Orthorhombic TiMnB3C from first principles

The starting structure is that of ScCoB4 (Pbam), with Co replaced by Mn, the B on one of its sites replaced by C, and Sc replaced by Ti.

VASP relaxed the atoms and the lattice in PBE, with PBE PAW potentials (B, C, Ti_pv, Mn_pv), a 520 eV cutoff, Gaussian smearing of 0.1 eV and 5×3×8 k-points along the computed cell's own vectors. The spins are collinear and spin–orbit coupling is left out, so no moment has an orbital part. An atom's moment is the part within a sphere round it, so the atoms' moments needn't add up to the cell's.

Computing times, on virtual CPUs of a shared server
Method | k-points | Work | Runs | Total CPU time
PBE (VASP) | 5×3×8 | 1 cell of 24 atoms, relaxed | 5 | 1.7 h
A total includes any relaxation, mostly from another method's geometry, and further runs for band edges, spin states, other properties or references, whose cells and meshes can differ.

The PBE formation energy is against the pure elements, each relaxed by the same method, and has no fitted corrections. In a test on known compounds, such values lay typically 0.05 eV per atom from measured enthalpies, and over 0.18 in one case of ten. It doesn't show whether the crystal is stable against other compounds.

The crystal is orthorhombic (Pbam). Its 24-atom cell in JSON:
{"lattice_angstrom": [[5.3774, 0.0, 0.0], [0.0, 11.1107, 0.0], [0.0, 0.0, 3.2459]], "species": ["B", "B", "B", "B", "B", "B", "B", "B", "B", "B", "B", "B", "C", "C", "C", "C", "Ti", "Ti", "Ti", "Ti", "Mn", "Mn", "Mn", "Mn"], "fractional": [[0.8283, 0.1767, 0.5], [0.1717, 0.8233, 0.5], [0.3283, 0.3233, 0.5], [0.6717, 0.6767, 0.5], [0.876, 0.4503, 0.5], [0.124, 0.5497, 0.5], [0.376, 0.0497, 0.5], [0.624, 0.9503, 0.5], [0.9994, 0.3069, 0.5], [0.0006, 0.6931, 0.5], [0.4994, 0.1931, 0.5], [0.5006, 0.8069, 0.5], [0.8761, 0.0278, 0.5], [0.1239, 0.9722, 0.5], [0.3761, 0.4722, 0.5], [0.6239, 0.5278, 0.5], [0.6762, 0.3219, 0.0], [0.3238, 0.6781, 0.0], [0.1762, 0.1781, 0.0], [0.8238, 0.8219, 0.0], [0.6588, 0.0829, 0.0], [0.3412, 0.9171, 0.0], [0.1588, 0.4171, 0.0], [0.8412, 0.5829, 0.0]]}

Spin moments in μB, in the same order of atoms:
PBE: 0.00 0.00 0.00 0.00 0.00 0.00 0.00 0.00 0.00 0.00 0.00 0.00 0.00 0.00 0.00 0.00 0.00 0.00 0.00 0.00 0.00 0.00 0.00 0.00

Property | Method and value
Net spin moment of the 24-atom cell | PBE gives 0.00 μB
Formation energy | PBE gives −0.407 eV/atom
Volume | PBE gives 8.08 Å³ per atom

In PBE the state given has no atom with a moment of 0.1 μB or more, and no gap or one of under 0.1 eV. Its spins started with sizes of 4 μB on Mn. The crystal was first relaxed from a start with parallel spins, and two other patterns of signs were then tried at that geometry. Both ended with much the same moments as the first. An order that wasn't tried may lie lower. The relaxation kept the symmetry of the atoms and their starting spins. Any distortions of under 0.02 Å were then averaged out.